Relaxed structures: NiS

Films of NiS with (10-10) faces were cut to different thicknesses. Each has the bulk's composition, and bare surfaces. The in-plane lattice was held at the bulk's, and all atoms relaxed.

The (10-10) surface of NiS (P63/mmc), 5.9 Å film, relaxed in PBEsol (VASP):
8
Lattice="3.4057 0 0 0 5.0754 0 0 0 17.9155" pbc="T T F"
S 0 1.205 6.61
Ni 1.703 2.43 7.633
Ni 1.703 5.057 7.633
S 0 3.743 8.308
S 1.703 1.205 9.607
Ni 0 2.519 10.283
Ni 0 4.967 10.283
S 1.703 3.743 11.305

The (10-10) surface of NiS (P63/mmc), 8.8 Å film, relaxed in PBEsol (VASP):
12
Lattice="3.4057 0 0 0 5.0754 0 0 0 20.8649" pbc="T T F"
S 0 1.205 6.579
Ni 1.703 2.439 7.567
Ni 1.703 5.048 7.567
S 0 3.743 8.353
S 1.703 1.205 9.518
Ni 0 2.474 10.432
Ni 0 5.012 10.432
S 1.703 3.743 11.347
S 0 1.205 12.512
Ni 1.703 2.51 13.298
Ni 1.703 4.976 13.298
S 0 3.743 14.285

The (10-10) surface of NiS (P63/mmc), 11.8 Å film, relaxed in PBEsol (VASP):
16
Lattice="3.4057 0 0 0 5.0754 0 0 0 23.8142" pbc="T T F"
S 0 1.205 6.575
Ni 1.703 2.44 7.571
Ni 1.703 5.046 7.571
S 0 3.743 8.361
S 1.703 1.205 9.507
Ni 0 2.478 10.384
Ni 0 5.009 10.384
S 1.703 3.743 11.38
S 0 1.205 12.434
Ni 1.703 2.471 13.431
Ni 1.703 5.015 13.431
S 0 3.743 14.307
S 1.703 1.205 15.453
Ni 0 2.509 16.243
Ni 0 4.977 16.243
S 1.703 3.743 17.24
